Relaxed structures: MnFeNi6

In MnFeNi6, every Ni atom was replaced by Co, Pd or Pt. Each began in the structure of MnFeNi6, and the atoms and the lattice relaxed within its symmetry.

MnFeCo6 (P4/mmm), spin-polarized, relaxed in PBE (VASP):
{"group": "P4/mmm", "cell": {"a": 5.01, "c": 3.538}, "sites": [["Co", "2f", 0, 0.5, 0], ["Co", "4k", 0.2488, 0.2488, 0.5], ["Fe", "1a", 0, 0, 0], ["Mn", "1c", 0.5, 0.5, 0]]}

MnFePd6 (P4/mmm), spin-polarized, relaxed in PBE (VASP):
{"group": "P4/mmm", "cell": {"a": 5.515, "c": 3.907}, "sites": [["Fe", "1a", 0, 0, 0], ["Mn", "1c", 0.5, 0.5, 0], ["Pd", "2f", 0, 0.5, 0], ["Pd", "4k", 0.2476, 0.2476, 0.5]]}

MnFePt6 (P4/mmm), spin-polarized, relaxed in PBE (VASP):
{"group": "P4/mmm", "cell": {"a": 5.535, "c": 3.927}, "sites": [["Fe", "1a", 0, 0, 0], ["Mn", "1c", 0.5, 0.5, 0], ["Pt", "2f", 0, 0.5, 0], ["Pt", "4k", 0.2481, 0.2481, 0.5]]}

MnFePd6 (P4/mmm), held on the lattice of MnFeNi6, spin-polarized, relaxed in PBE (VASP):
{"group": "P4/mmm", "cell": {"a": 5.027, "c": 3.561}, "sites": [["Fe", "1a", 0, 0, 0], ["Mn", "1c", 0.5, 0.5, 0], ["Pd", "2f", 0, 0.5, 0], ["Pd", "4k", 0.2489, 0.2489, 0.5]]}
